Relaxed structures: FeCoNi

In FeCoNi, one Fe atom in 9 was replaced by Mn, Zn or Pt. All runs used one cell of 27 atoms, in which the atoms and the lattice relaxed.

FeCoNi (P3m1), spin-polarized, relaxed in r2SCAN:
{"group": "P3m1", "cell": {"a": 2.489, "c": 6.199}, "sites": [["Co", "1b", "1/3", "2/3", 0.6718], ["Fe", "1c", "2/3", "1/3", 0.3291], ["Ni", "1a", 0, 0, 0.9991]]}

Zn substituting for Fe in FeCoNi (P3m1), 1 in 9, spin-polarized, relaxed in PBEsol:
{"group": "R3m", "cell": {"a": 7.402, "c": 18.281}, "sites": [["Co", "9b", 0.1087, 0.5544, 0.3341], ["Co", "9b", 0.111, 0.5555, 0.6681], ["Co", "9b", 0.111, 0.222, 0.3337], ["Fe", "3a", 0, 0, 0.2226], ["Fe", "3a", 0, 0, 0.8878], ["Fe", "18c", 0.0005, 0.3352, 0.5554], ["Ni", "9b", 0.2209, 0.4419, 0.1098], ["Ni", "9b", 0.222, 0.444, 0.7776], ["Ni", "9b", 0.2221, 0.4442, 0.4444], ["Zn", "3a", 0, 0, 0.5544]]}

Zn substituting for Fe in FeCoNi (P3m1), 1 in 9, spin-polarized, relaxed in r2SCAN:
{"group": "R3m", "cell": {"a": 7.485, "c": 18.545}, "sites": [["Co", "9b", 0.1072, 0.5536, 0.6669], ["Co", "9b", 0.11, 0.22, 0.6687], ["Co", "9b", 0.111, 0.5555, 0.0025], ["Fe", "3a", 0, 0, 0.2202], ["Fe", "3a", 0, 0, 0.5547], ["Fe", "18c", 0.0003, 0.3329, 0.2216], ["Ni", "9b", 0.2199, 0.4399, 0.4435], ["Ni", "9b", 0.2217, 0.4434, 0.1115], ["Ni", "9b", 0.2221, 0.4443, 0.7768], ["Zn", "3a", 0, 0, 0.886]]}

Pt substituting for Fe in FeCoNi (P3m1), 1 in 9, spin-polarized, relaxed in PBEsol:
{"group": "R3m", "cell": {"a": 7.439, "c": 18.34}, "sites": [["Co", "9b", 0.1065, 0.5532, 0.3351], ["Co", "9b", 0.1105, 0.221, 0.0012], ["Co", "9b", 0.1108, 0.2216, 0.3337], ["Fe", "3a", 0, 0, 0.2217], ["Fe", "3a", 0, 0, 0.8879], ["Fe", "18c", 0.0003, 0.3384, 0.5554], ["Ni", "9b", 0.2201, 0.4403, 0.1087], ["Ni", "9b", 0.2218, 0.1109, 0.1111], ["Ni", "9b", 0.2219, 0.111, 0.7774], ["Pt", "3a", 0, 0, 0.5561]]}

Pt substituting for Fe in FeCoNi (P3m1), 1 in 9, spin-polarized, relaxed in r2SCAN:
{"group": "R3m", "cell": {"a": 7.515, "c": 18.641}, "sites": [["Co", "9b", 0.2188, 0.4377, 0.6656], ["Co", "9b", 0.2204, 0.1102, 0.3315], ["Co", "9b", 0.2207, 0.1104, 0.6636], ["Fe", "3a", 0, 0, 0.4456], ["Fe", "3a", 0, 0, 0.7791], ["Fe", "18c", 0.0047, 0.3334, 0.4453], ["Ni", "9b", 0.1061, 0.553, 0.891], ["Ni", "9b", 0.1109, 0.2218, 0.5551], ["Ni", "9b", 0.111, 0.222, 0.8902], ["Pt", "3a", 0, 0, 0.1123]]}
